Crystal record: Pb2BiNbO6 (Pmm2)

The starting structure is that of PbTiO3 (P4mm), with Ti replaced by equal parts of Bi and Nb in one ordered arrangement.

How was it computed?
VASP relaxed the cell in rev-vdW-DF2, with PBE PAW potentials (O, Nb_sv, Pb_d, Bi_d), a 520 eV cutoff, Gaussian smearing of 0.1 eV. That geometry also served for the hybrid HSEsol (VASP) and r2SCAN+rVV10 (VASP).

Computing times, on virtual CPUs of a shared server
Method | k-points | One run
rev-vdW-DF2 (VASP) | 8×4×6 | 3.3 min on 16 CPUs
r2SCAN+rVV10 (VASP) | 8×4×6 | 10 min on 6 CPUs
HSEsol (VASP) | 5×2×4 | 13 min on 12 CPUs
One run is the wall time to compute the 10-atom cell from scratch, at fixed geometry with those k-points, plus any analysis of its bands, orbitals and charges, which differs between methods.

A machine-learned potential finds that this structure, once disturbed, distorts and gains at least 38 meV per atom. The HSEsol k-mesh misses a band edge, which was reached by a step of 0.12 eV along the rev-vdW-DF2 bands. Spin-orbit coupling is left out of the properties listed below, though the crystal holds Bi and Pb.

Where are the atoms?
The crystal is orthorhombic (Pmm2). Its primitive cell in fractional coordinates:
a, b, c = 3.942, 7.964, 5.408 Å; α, β, γ = 90°, 90°, 90°
O 0.5 0.7717 0.5436
O 0 0 0.4925
O 0.5 0 0.0769
O 0.5 0.2283 0.5436
O 0 0.5 0.5647
O 0.5 0.5 0.9546
Nb 0.5 0 0.409
Pb 0 0.7293 0.8327
Pb 0 0.2707 0.8327
Bi 0.5 0.5 0.3693

Nb has 5 O at 1.80 to 2.02 Å; Bi has 5 O at 2.24 to 2.36 Å; Pb has 6 O at 2.33 to 2.83 Å.

What does the calculation predict?
Property | Method and value
Band gap (eV) | rev-vdW-DF2 gives 1.37, HSEsol gives 2.17, r2SCAN+rVV10 gives 1.61
Formation energy (eV/atom) | rev-vdW-DF2 gives −1.815
Volume per atom (Å³) | rev-vdW-DF2 gives 16.98

In rev-vdW-DF2 the gap is indirect; the valence edge is mainly O p.